Relaxed structures: CdSe

A uniaxial stress strained CdSe along [11-20]. Positive strain is tensile. The atoms and the rest of the lattice relaxed, so that the only stress is the imposed one.

CdSe (P63mc), relaxed in MS-B86bl (VASP):
{"group": "P6_3mc", "cell": {"a": 4.374, "c": 7.125}, "sites": [["Cd", "2b", "1/3", "2/3", 0.0003], ["Se", "2b", "1/3", "2/3", 0.3765]]}

CdSe (P63mc), -1.5% uniaxial strain along [11-20], relaxed in r2SCAN (our DFT code):
{"group": "Cmc2_1", "cell": {"a": 4.275, "b": 7.572, "c": 7.102}, "sites": [["Cd", "4a", 0, 0.3328, 0.4987], ["Se", "4a", 0, 0.337, 0.1245]]}

CdSe (P63mc), -1.5% uniaxial strain along [11-20], relaxed in PBEsol (our DFT code):
{"group": "Cmc2_1", "cell": {"a": 4.237, "b": 7.505, "c": 7.045}, "sites": [["Cd", "4a", 0, 0.3327, 0.4986], ["Se", "4a", 0, 0.3371, 0.1246]]}

CdSe (P63mc), -1.5% uniaxial strain along [11-20], relaxed in MS-B86bl (VASP):
{"group": "Cmc2_1", "cell": {"a": 4.309, "b": 7.627, "c": 7.149}, "sites": [["Cd", "4a", 0, 0.3338, 0.499], ["Se", "4a", 0, 0.336, 0.1242]]}

CdSe (P63mc), -0.75% uniaxial strain along [11-20], relaxed in r2SCAN (our DFT code):
{"group": "Cmc2_1", "cell": {"a": 4.308, "b": 7.545, "c": 7.09}, "sites": [["Cd", "4a", 0, 0.333, 0.4991], ["Se", "4a", 0, 0.3352, 0.1241]]}

CdSe (P63mc), -0.75% uniaxial strain along [11-20], relaxed in PBEsol (our DFT code):
{"group": "Cmc2_1", "cell": {"a": 4.27, "b": 7.478, "c": 7.033}, "sites": [["Cd", "4a", 0, 0.333, 0.499], ["Se", "4a", 0, 0.3353, 0.1242]]}

CdSe (P63mc), -0.75% uniaxial strain along [11-20], relaxed in MS-B86bl (VASP):
{"group": "Cmc2_1", "cell": {"a": 4.341, "b": 7.602, "c": 7.137}, "sites": [["Cd", "4a", 0, 0.3335, 0.4994], ["Se", "4a", 0, 0.3347, 0.1238]]}

CdSe (P63mc), -0.75% uniaxial strain along [11-20], relaxed in LDA (CP2K):
{"group": "Cmc2_1", "cell": {"a": 4.235, "b": 7.418, "c": 7.001}, "sites": [["Cd", "4a", 0, 0.333, 0.4986], ["Se", "4a", 0, 0.3353, 0.1246]]}

CdSe (P63mc), +0.75% uniaxial strain along [11-20], relaxed in r2SCAN (our DFT code):
{"group": "Cmc2_1", "cell": {"a": 4.373, "b": 7.489, "c": 7.065}, "sites": [["Cd", "4a", 0, 0.3337, 0.9999], ["Se", "4a", 0, 0.3314, 0.6233]]}

CdSe (P63mc), +0.75% uniaxial strain along [11-20], relaxed in PBEsol (our DFT code):
{"group": "Cmc2_1", "cell": {"a": 4.334, "b": 7.424, "c": 7.009}, "sites": [["Cd", "4a", 0, 0.3337, 0.9999], ["Se", "4a", 0, 0.3313, 0.6233]]}

CdSe (P63mc), +0.75% uniaxial strain along [11-20], relaxed in MS-B86bl (VASP):
{"group": "Cmc2_1", "cell": {"a": 4.407, "b": 7.549, "c": 7.116}, "sites": [["Cd", "4a", 0, 0.3331, 0.0001], ["Se", "4a", 0, 0.332, 0.6231]]}

CdSe (P63mc), +0.75% uniaxial strain along [11-20], relaxed in LDA (CP2K):
{"group": "Cmc2_1", "cell": {"a": 4.299, "b": 7.364, "c": 6.977}, "sites": [["Cd", "4a", 0, 0.3338, 0.9994], ["Se", "4a", 0, 0.3313, 0.6238]]}

CdSe (P63mc), +1.5% uniaxial strain along [11-20], relaxed in r2SCAN (our DFT code):
{"group": "Cmc2_1", "cell": {"a": 4.405, "b": 7.461, "c": 7.053}, "sites": [["Cd", "4a", 0, 0.3341, 0.0003], ["Se", "4a", 0, 0.3293, 0.6229]]}

CdSe (P63mc), +1.5% uniaxial strain along [11-20], relaxed in PBEsol (our DFT code):
{"group": "Cmc2_1", "cell": {"a": 4.366, "b": 7.396, "c": 6.996}, "sites": [["Cd", "4a", 0, 0.3342, 0.0002], ["Se", "4a", 0, 0.3293, 0.623]]}

CdSe (P63mc), +1.5% uniaxial strain along [11-20], relaxed in MS-B86bl (VASP):
{"group": "Cmc2_1", "cell": {"a": 4.44, "b": 7.521, "c": 7.105}, "sites": [["Cd", "4a", 0, 0.333, 0.0004], ["Se", "4a", 0, 0.3304, 0.6228]]}

CdSe (P63mc), +1.5% uniaxial strain along [11-20], other dimensions held, relaxed in r2SCAN (our DFT code):
{"group": "Cmc2_1", "cell": {"a": 4.405, "b": 7.517, "c": 7.078}, "sites": [["Cd", "4a", 0, 0.3337, 0.0003], ["Se", "4a", 0, 0.3308, 0.6229]]}

CdSe (P63mc), +1.5% uniaxial strain along [11-20], other dimensions held, relaxed in PBEsol (our DFT code):
{"group": "Cmc2_1", "cell": {"a": 4.366, "b": 7.451, "c": 7.021}, "sites": [["Cd", "4a", 0, 0.3339, 0.0003], ["Se", "4a", 0, 0.3307, 0.6229]]}

CdSe (P63mc), +1.5% uniaxial strain along [11-20], other dimensions held, relaxed in MS-B86bl (VASP):
{"group": "Cmc2_1", "cell": {"a": 4.44, "b": 7.576, "c": 7.127}, "sites": [["Cd", "4a", 0, 0.3333, 0.0005], ["Se", "4a", 0, 0.3313, 0.6227]]}

CdSe (P63mc), +1.5% uniaxial strain along [11-20], other dimensions held, relaxed in LDA (CP2K):
{"group": "Cmc2_1", "cell": {"a": 4.331, "b": 7.391, "c": 6.989}, "sites": [["Cd", "4a", 0, 0.3338, 0.9998], ["Se", "4a", 0, 0.3307, 0.6234]]}
